Ag3AuSn4Sb4 (P-43m)

This crystal was derived from AgSnSb (F-43m) by replacing 25% of the Ag by Au in an ordered pattern.

PBEsol: plane-wave DFT (our DFT code), gave the structure
HSE06: hybrid DFT (our DFT code), relaxed for itself
MACE-MPA-0: machine-learned potential, relaxed for itself
r2SCAN: meta-GGA DFT (our DFT code), relaxed for itself

Computing times, on virtual CPUs of a shared AMD EPYC server
Method | k-points | One run
PBEsol (our DFT code) | 4×4×4 | 34 s on 1 CPU
r2SCAN (our DFT code) | 4×4×4 | 38 s on 1 CPU
HSE06 (our DFT code) | 4×4×4 | 78 s on 6 CPUs
HISS (our DFT code) | 4×4×4 | 76 s on 6 CPUs
MACE-MPA-0 | n/a | under 1 s on 1 CPU
One run is the wall time to compute the 12-atom cell from scratch, at fixed geometry with those k-points, plus any analysis of its bands, orbitals and charges, which differs between methods.

data_Ag3AuSn4Sb4
_symmetry_space_group_name_H-M 'P-43m'
_symmetry_Int_Tables_number 215
_cell_length_a 6.737
_cell_length_b 6.737
_cell_length_c 6.737
_cell_angle_alpha 90
_cell_angle_beta 90
_cell_angle_gamma 90
loop_
_atom_site_label
_atom_site_fract_x
_atom_site_fract_y
_atom_site_fract_z
Au1 0 0 0
Ag1 0 0.5 0.5
Sn1 0.2478 0.2478 0.7522
Sb1 0.2489 0.2489 0.2489

Property | PBEsol | HSE06 | MACE-MPA-0 | r2SCAN
Formation energy (eV/atom) | 0.024 | 0.088 | 0.016 | 0.121
Volume per atom (Å³) | 25.48 | 26.43 | 27.25 | 26.38
Bulk modulus (GPa) | 68 | n/a | 54 | n/a
Shear modulus (GPa) | 5 | n/a | 3 | n/a
Debye temperature from elasticity (K) | 90 | n/a | 75 | n/a

It has no band gap in PBEsol. It has none in HSE06 or HISS either.

At 0 K, PBEsol finds no imaginary vibration at the zone centre, though local-orbital optB88-vdW in the program SIESTA finds almost no stiffness against one strain. In PBEsol it is unstable against its elements.